Relaxed structures: RbH

One point defect at a time was put into RbH: H vacancy; Rb vacancy; H interstitial. The perfect cell has 32 atoms. Its lattice was held, and the atoms relaxed.

A neutral H vacancy in RbH (Pm-3m), 32-atom cell, spin-polarized, relaxed in r2SCAN (VASP):
{"group": "Fm-3m", "cell": {"a": 14.283}, "sites": [["H", "4a", 0, 0, 0], ["H", "8c", 0.25, 0.25, 0.25], ["H", "24d", 0, 0.25, 0.25], ["H", "24e", 0, 0, 0.2482], ["Rb", "32f", 0.1243, 0.1243, 0.1243], ["Rb", "32f", 0.1275, 0.1275, 0.3725]]}

A neutral H vacancy in RbH (Pm-3m), 32-atom cell, spin-polarized, relaxed in PBEsol (GPAW):
{"group": "Fm-3m", "cell": {"a": 14.045}, "sites": [["H", "4a", 0, 0, 0], ["H", "8c", 0.25, 0.25, 0.25], ["H", "24d", 0, 0.25, 0.25], ["H", "24e", 0, 0, 0.2487], ["Rb", "32f", 0.1243, 0.1243, 0.1243], ["Rb", "32f", 0.1275, 0.1275, 0.3725]]}

A neutral Rb vacancy in RbH (Pm-3m), 32-atom cell, relaxed in r2SCAN (VASP):
{"group": "Fm-3m", "cell": {"a": 14.283}, "sites": [["H", "32f", 0.1256, 0.1256, 0.3744], ["H", "32f", 0.1309, 0.1309, 0.1309], ["Rb", "4b", 0, 0, 0.5], ["Rb", "8c", 0.25, 0.25, 0.25], ["Rb", "24d", 0, 0.25, 0.25], ["Rb", "24e", 0, 0, 0.2287]]}

A neutral Rb vacancy in RbH (Pm-3m), 32-atom cell, relaxed in PBEsol (GPAW):
{"group": "Fm-3m", "cell": {"a": 14.045}, "sites": [["H", "32f", 0.1256, 0.1256, 0.3744], ["H", "32f", 0.1311, 0.1311, 0.1311], ["Rb", "4b", 0, 0, 0.5], ["Rb", "8c", 0.25, 0.25, 0.25], ["Rb", "24d", 0, 0.25, 0.25], ["Rb", "24e", 0, 0, 0.228]]}
